Relaxed structures: LiCoC4O4

Hydrostatic pressure was applied to LiCoC4O4. The atoms and the lattice relaxed at each pressure.

LiCoC4O4 (P-43m), relaxed in HSE06 (VASP):
{"group": "P-43m", "cell": {"a": 5.576}, "sites": [["C", "4e", 0.321, 0.321, 0.321], ["Co", "1b", 0.5, 0.5, 0.5], ["Li", "1a", 0, 0, 0], ["O", "4e", 0.2005, 0.2005, 0.2005]]}

LiCoC4O4 (P-43m), relaxed in PBEsol (ABINIT):
{"group": "P-43m", "cell": {"a": 5.582}, "sites": [["C", "4e", 0.321, 0.321, 0.321], ["Co", "1b", 0.5, 0.5, 0.5], ["Li", "1a", 0, 0, 0], ["O", "4e", 0.2, 0.2, 0.2]]}

LiCoC4O4 (P-43m), relaxed in LDA (SIESTA):
{"group": "P-43m", "cell": {"a": 5.505}, "sites": [["C", "4e", 0.3195, 0.3195, 0.3195], ["Co", "1b", 0.5, 0.5, 0.5], ["Li", "1a", 0, 0, 0], ["O", "4e", 0.1953, 0.1953, 0.1953]]}

LiCoC4O4 (P-43m), at 2 GPa, relaxed in HSE06 (VASP):
{"group": "P-43m", "cell": {"a": 5.476}, "sites": [["C", "4e", 0.319, 0.319, 0.319], ["Co", "1b", 0.5, 0.5, 0.5], ["Li", "1a", 0, 0, 0], ["O", "4e", 0.1966, 0.1966, 0.1966]]}

LiCoC4O4 (P-43m), at 2 GPa, relaxed in PBEsol (ABINIT):
{"group": "P-43m", "cell": {"a": 5.476}, "sites": [["C", "4e", 0.3188, 0.3188, 0.3188], ["Co", "1b", 0.5, 0.5, 0.5], ["Li", "1a", 0, 0, 0], ["O", "4e", 0.1959, 0.1959, 0.1959]]}

LiCoC4O4 (P-43m), at 2 GPa, relaxed in r2SCAN (VASP):
{"group": "P-43m", "cell": {"a": 5.466}, "sites": [["C", "4e", 0.3182, 0.3182, 0.3182], ["Co", "1b", 0.5, 0.5, 0.5], ["Li", "1a", 0, 0, 0], ["O", "4e", 0.1949, 0.1949, 0.1949]]}

LiCoC4O4 (P-43m), at 2 GPa, relaxed in LDA (SIESTA):
{"group": "P-43m", "cell": {"a": 5.424}, "sites": [["C", "4e", 0.318, 0.318, 0.318], ["Co", "1b", 0.5, 0.5, 0.5], ["Li", "1a", 0, 0, 0], ["O", "4e", 0.1923, 0.1923, 0.1923]]}

LiCoC4O4 (P-43m), at 4 GPa, relaxed in HSE06 (VASP):
{"group": "P-43m", "cell": {"a": 5.403}, "sites": [["C", "4e", 0.3177, 0.3177, 0.3177], ["Co", "1b", 0.5, 0.5, 0.5], ["Li", "1a", 0, 0, 0], ["O", "4e", 0.1939, 0.1939, 0.1939]]}

LiCoC4O4 (P-43m), at 4 GPa, relaxed in PBEsol (ABINIT):
{"group": "P-43m", "cell": {"a": 5.401}, "sites": [["C", "4e", 0.3174, 0.3174, 0.3174], ["Co", "1b", 0.5, 0.5, 0.5], ["Li", "1a", 0, 0, 0], ["O", "4e", 0.1931, 0.1931, 0.1931]]}

LiCoC4O4 (P-43m), at 4 GPa, relaxed in r2SCAN (VASP):
{"group": "P-43m", "cell": {"a": 5.392}, "sites": [["C", "4e", 0.3169, 0.3169, 0.3169], ["Co", "1b", 0.5, 0.5, 0.5], ["Li", "1a", 0, 0, 0], ["O", "4e", 0.1922, 0.1922, 0.1922]]}

LiCoC4O4 (P-43m), at 4 GPa, relaxed in LDA (SIESTA):
{"group": "P-43m", "cell": {"a": 5.359}, "sites": [["C", "4e", 0.3169, 0.3169, 0.3169], ["Co", "1b", 0.5, 0.5, 0.5], ["Li", "1a", 0, 0, 0], ["O", "4e", 0.19, 0.19, 0.19]]}

LiCoC4O4 (P-43m), at 6 GPa, relaxed in HSE06 (VASP):
{"group": "P-43m", "cell": {"a": 5.345}, "sites": [["C", "4e", 0.3168, 0.3168, 0.3168], ["Co", "1b", 0.5, 0.5, 0.5], ["Li", "1a", 0, 0, 0], ["O", "4e", 0.1918, 0.1918, 0.1918]]}

LiCoC4O4 (P-43m), at 6 GPa, relaxed in PBEsol (ABINIT):
{"group": "P-43m", "cell": {"a": 5.341}, "sites": [["C", "4e", 0.3164, 0.3164, 0.3164], ["Co", "1b", 0.5, 0.5, 0.5], ["Li", "1a", 0, 0, 0], ["O", "4e", 0.191, 0.191, 0.191]]}

LiCoC4O4 (P-43m), at 6 GPa, relaxed in r2SCAN (VASP):
{"group": "P-43m", "cell": {"a": 5.34}, "sites": [["C", "4e", 0.3162, 0.3162, 0.3162], ["Co", "1b", 0.5, 0.5, 0.5], ["Li", "1a", 0, 0, 0], ["O", "4e", 0.1906, 0.1906, 0.1906]]}

LiCoC4O4 (P-43m), at 6 GPa, relaxed in LDA (SIESTA):
{"group": "P-43m", "cell": {"a": 5.306}, "sites": [["C", "4e", 0.3161, 0.3161, 0.3161], ["Co", "1b", 0.5, 0.5, 0.5], ["Li", "1a", 0, 0, 0], ["O", "4e", 0.1882, 0.1882, 0.1882]]}

LiCoC4O4 (P-43m), at 8 GPa, relaxed in HSE06 (VASP):
{"group": "P-43m", "cell": {"a": 5.296}, "sites": [["C", "4e", 0.3161, 0.3161, 0.3161], ["Co", "1b", 0.5, 0.5, 0.5], ["Li", "1a", 0, 0, 0], ["O", "4e", 0.1902, 0.1902, 0.1902]]}

LiCoC4O4 (P-43m), at 8 GPa, relaxed in PBEsol (ABINIT):
{"group": "P-43m", "cell": {"a": 5.291}, "sites": [["C", "4e", 0.3157, 0.3157, 0.3157], ["Co", "1b", 0.5, 0.5, 0.5], ["Li", "1a", 0, 0, 0], ["O", "4e", 0.1893, 0.1893, 0.1893]]}

LiCoC4O4 (P-43m), at 8 GPa, relaxed in r2SCAN (VASP):
{"group": "P-43m", "cell": {"a": 5.295}, "sites": [["C", "4e", 0.3157, 0.3157, 0.3157], ["Co", "1b", 0.5, 0.5, 0.5], ["Li", "1a", 0, 0, 0], ["O", "4e", 0.1892, 0.1892, 0.1892]]}

LiCoC4O4 (P-43m), at 8 GPa, relaxed in LDA (SIESTA):
{"group": "P-43m", "cell": {"a": 5.26}, "sites": [["C", "4e", 0.3154, 0.3154, 0.3154], ["Co", "1b", 0.5, 0.5, 0.5], ["Li", "1a", 0, 0, 0], ["O", "4e", 0.1867, 0.1867, 0.1867]]}
